Trigonal NaAu4Sb2 from first principles

NaAu4Sb2 was derived from NaCu4Sb2 (R-3m) by replacing Cu by Au.

r2SCAN: meta-GGA DFT (our DFT code), gave the structure
PBE: plane-wave DFT (our DFT code), relaxed for itself
PET-OMAD-S: machine-learned potential, relaxed for itself

Computing times, on virtual CPUs of a shared Intel Xeon (Granite Rapids) server
Method | k-points | One run
r2SCAN (our DFT code) | 10×10×10 | 3.1 min on 2 CPUs
r2SCAN (VASP) | 10×10×10 | not given
PBE (our DFT code) | 10×10×10 | 3.4 min on 1 CPU
r2SCAN (our DFT code, second run) | 10×10×10 | 2.3 min on 1 CPU
PET-OMAD-S | n/a | under 1 s on 1 CPU
One run is the wall time to compute the 7-atom cell from scratch, at fixed geometry with those k-points, plus any analysis of its bands, orbitals and charges, which differs between methods.

A machine-learned potential finds that this structure, once disturbed, distorts and gains at least 27 meV per atom. The density of states is a broadened average over interpolated bands, and can be 20% or more from the value at the Fermi level itself.

The crystal is trigonal (R-3m). Its primitive cell in extended XYZ format, in Å:
7
Lattice="-4.6355 0 0 2.3178 -4.0145 0 2.3178 1.3382 8.5862" pbc="T T T"
Na 0 0 0
Au 0 -2.676 4.825
Au 0 0 3.761
Au 2.318 -1.338 6.183
Au -2.318 -1.338 2.403
Sb 0 -2.676 2.022
Sb 0 0 6.564

Method | Formation energy (eV/atom) | Volume per atom (Å³) | Density of states at E_F (states/eV per atom)
r2SCAN | −0.129 | 22.83 | 0.25
PBE | −0.126 | 23.42 | 0.27
PET-OMAD-S | −0.086 | 21.69 | n/a

It has no band gap in r2SCAN, and the states at the Fermi level are mainly Sb p and Au d.

At 0 K, PET-OMAD-S finds almost no stiffness against one strain.